Relaxed structures: Li2MnBr5

In Li2MnBr5, one Mn atom in 4 was replaced by Ti, Ge or Sn. All runs used one cell of 32 atoms, in which the atoms and the lattice relaxed.

Li2MnBr5 (Cm), spin-polarized, relaxed in r2SCAN:
{"group": "Cm", "cell": {"a": 10.359, "b": 8.565, "c": 6.121, "beta": 125.55}, "sites": [["Br", "2a", 0.0107, 0.5, 0.1453], ["Br", "2a", 0.0841, 0, 0.7762], ["Br", "2a", 0.3242, 0.5, 0.0055], ["Br", "4b", 0.2969, 0.218, 0.458], ["Li", "4b", 0.002, 0.2099, 0.0002], ["Mn", "2a", 0.3009, 0.5, 0.4086]]}

Ti substituting for Mn in Li2MnBr5 (Cm), 1 in 4, spin-polarized, relaxed in r2SCAN:
32
Lattice="0 -8.4788 0 -10.6083 0 -0.1657 2.0475 4.2394 -9.9161" pbc="T T T"
Br -3.901 -4.239 -9.272
Br 1.341 0 -9.245
Br -8.007 -4.239 -8.392
Br -2.734 0 -8.04
Br -1.056 -4.239 -6.866
Br -6.314 0 -6.859
Mn -9.332 -4.239 -6.147
Ti -3.963 0 -6.065
Br 1.087 -1.765 -5.628
Br 1.087 1.765 -5.628
Br -4.212 -6.098 -5.549
Br -4.212 -2.381 -5.549
Li -1.403 -6.007 -4.96
Li -1.403 -2.471 -4.96
Li -7.071 -1.741 -4.896
Li -7.071 1.741 -4.896
Br -7.436 -4.239 -4.512
Br -2.146 0 -4.341
Br -1.005 -4.239 -3.158
Br -6.279 0 -3.087
Br -10.097 0 -2.104
Br -4.818 -4.239 -2.019
Mn -2.512 -4.239 -1.047
Li -5.371 -6.517 -0.929
Li -5.371 -1.962 -0.929
Mn -7.971 0 -0.829
Br -2.726 -6.709 -0.746
Br -8.01 -6 -0.732
Br -8.01 -2.479 -0.732
Br -2.726 -1.769 -0.746
Li -0.073 -6.645 -0.105
Li -0.073 -1.834 -0.105

Ti substituting for Mn in Li2MnBr5 (Cm), 1 in 4, spin-polarized, relaxed in PBEsol:
32
Lattice="0 -8.388 0 -10.3785 0 -0.3508 1.8254 4.194 -9.6063" pbc="T T T"
Br -3.991 -4.194 -9.052
Br 1.091 0 -8.945
Br -7.975 -4.194 -8.336
Br -2.761 0 -7.745
Br -6.3 0 -6.823
Br -1.134 -4.194 -6.749
Ti -4.044 0 -5.8
Mn 1.08 -4.194 -5.702
Br 0.957 -1.745 -5.469
Br 0.957 1.745 -5.469
Br -4.229 -5.97 -5.44
Br -4.229 -2.418 -5.44
Li -1.54 -5.967 -4.88
Li -1.54 -2.421 -4.88
Li -6.962 -1.732 -4.919
Li -6.962 1.732 -4.919
Br -7.426 -4.194 -4.46
Br -2.204 0 -4.121
Br -5.889 0 -3.241
Br -0.978 -4.194 -3.114
Br -9.78 0 -2.29
Br -4.737 -4.194 -2.056
Li -5.288 -6.547 -1.162
Li -5.288 -1.841 -1.162
Mn -2.495 -4.194 -1.048
Br -2.675 -6.639 -0.789
Br -7.844 -5.941 -0.812
Br -7.844 -2.447 -0.812
Br -2.675 -1.749 -0.789
Mn -7.942 0 -0.664
Li -0.092 -6.53 -0.215
Li -0.092 -1.858 -0.215

Ge substituting for Mn in Li2MnBr5 (Cm), 1 in 4, spin-polarized, relaxed in r2SCAN:
32
Lattice="0 -8.4767 0 -10.6463 0 -0.0667 2.1541 4.2383 -9.9265" pbc="T T T"
Br -3.861 -4.238 -9.247
Br 1.531 0 -9.245
Br -7.959 -4.238 -8.292
Br -2.736 0 -8.047
Br -6.27 0 -6.895
Br -1.02 -4.238 -6.826
Mn -9.297 -4.238 -6.086
Ge -3.959 0 -6.06
Br 1.159 -1.763 -5.671
Br 1.159 1.763 -5.671
Br -4.234 -6.136 -5.509
Br -4.234 -2.34 -5.509
Li -1.286 -6.007 -4.933
Li -1.286 -2.47 -4.933
Li -7.036 -1.754 -4.876
Li -7.036 1.754 -4.876
Br -7.424 -4.238 -4.423
Br -2.078 0 -4.415
Br -0.994 -4.238 -3.116
Br -6.374 0 -3.11
Br -10.18 0 -2.03
Br -4.798 -4.238 -1.93
Mn -2.475 -4.238 -0.985
Mn -7.943 0 -0.937
Br -8.037 -6.007 -0.743
Br -8.037 -2.469 -0.743
Br -2.718 -6.696 -0.642
Li -5.382 -6.352 -0.579
Li -5.382 -2.124 -0.579
Br -2.718 -1.781 -0.642
Li -0.047 -6.661 -0.09
Li -0.047 -1.815 -0.09

Ge substituting for Mn in Li2MnBr5 (Cm), 1 in 4, spin-polarized, relaxed in PBEsol:
32
Lattice="0 -8.4209 0 -10.3675 0 -0.1923 1.9784 4.2105 -9.5932" pbc="T T T"
Br -3.804 -4.21 -9.086
Br 1.43 0 -8.952
Br -7.786 -4.21 -8.043
Br -2.653 0 -7.883
Br -6.359 0 -6.927
Br -1.06 -4.21 -6.738
Ge -4.05 0 -5.814
Mn 1.127 -4.21 -5.714
Br -4.211 -5.89 -5.52
Br -4.211 -2.531 -5.52
Br 0.968 -1.825 -5.471
Br 0.968 1.825 -5.471
Li -6.828 -1.797 -5.03
Li -6.828 1.797 -5.03
Li -1.609 -5.976 -4.834
Li -1.609 -2.445 -4.834
Br -7.429 -4.21 -4.303
Br -2.096 0 -4.134
Br -6.21 0 -3.275
Br -0.99 -4.21 -3.08
Br -9.824 0 -2.111
Br -4.619 -4.21 -1.942
Mn -7.621 0 -1.094
Mn -2.388 -4.21 -0.95
Br -7.764 -6.026 -0.848
Br -7.764 -2.394 -0.848
Br -2.581 -6.597 -0.631
Br -2.581 -1.824 -0.631
Li -10.345 -6.651 -0.215
Li -5.191 -6.04 -0.199
Li -5.191 -2.381 -0.199
Li -10.345 -1.77 -0.215

Sn substituting for Mn in Li2MnBr5 (Cm), 1 in 4, spin-polarized, relaxed in r2SCAN:
32
Lattice="0 -8.5347 0 -10.6744 0 -0.1343 2.0928 4.2673 -9.9459" pbc="T T T"
Br -3.845 -4.267 -9.364
Br 1.534 0 -9.329
Br -8.035 -4.267 -8.348
Br -2.717 0 -8.188
Br -6.484 0 -6.992
Br -1.096 -4.267 -6.89
Sn -4.085 0 -6.055
Mn 1.25 -4.267 -6.036
Br 1.043 -1.785 -5.708
Br 1.043 1.785 -5.708
Br -4.304 -6.034 -5.579
Br -4.304 -2.501 -5.579
Li -1.406 -6.024 -4.975
Li -1.406 -2.511 -4.975
Li -7.227 -1.785 -4.921
Li -7.227 1.785 -4.921
Br -7.584 -4.267 -4.465
Br -2.127 0 -4.329
Br -6.392 0 -3.279
Br -0.999 -4.267 -3.182
Br -10.123 0 -2.076
Br -4.761 -4.267 -1.971
Mn -2.437 -4.267 -1.023
Mn -7.866 0 -1.018
Br -7.977 -6.066 -0.79
Br -7.977 -2.469 -0.79
Br -2.667 -6.726 -0.669
Br -2.667 -1.809 -0.669
Li -5.33 -6.267 -0.435
Li -5.33 -2.268 -0.435
Li -0.008 -6.725 -0.076
Li -0.008 -1.809 -0.076

Sn substituting for Mn in Li2MnBr5 (Cm), 1 in 4, spin-polarized, relaxed in PBEsol:
32
Lattice="0 -8.453 0 -10.4623 0 -0.3521 1.8439 4.2265 -9.6023" pbc="T T T"
Br -3.946 -4.226 -9.212
Br 1.327 0 -9.04
Br -7.963 -4.227 -8.257
Br -2.771 0 -7.935
Br -6.578 0 -7.066
Br -1.198 -4.227 -6.803
Mn 1.006 -4.227 -5.776
Sn -4.27 0 -5.716
Br 0.846 -1.805 -5.558
Br 0.846 1.805 -5.558
Br -4.354 -5.826 -5.526
Br -4.354 -2.627 -5.526
Li -7.137 -1.815 -5.177
Li -7.137 1.815 -5.177
Li -1.666 -5.992 -4.896
Li -1.666 -2.461 -4.896
Br -7.655 -4.227 -4.474
Br -2.147 0 -4.085
Br -6.295 0 -3.47
Br -1.04 -4.227 -3.157
Br -9.841 0 -2.276
Br -4.632 -4.227 -1.971
Mn -7.696 0 -1.127
Br -7.78 -6.043 -0.957
Mn -2.392 -4.227 -0.989
Br -7.78 -2.41 -0.957
Br -2.576 -6.625 -0.664
Br -2.576 -1.828 -0.664
Li -10.428 -6.67 -0.417
Li -10.428 -1.783 -0.417
Li -5.199 -6.041 -0.227
Li -5.199 -2.412 -0.227
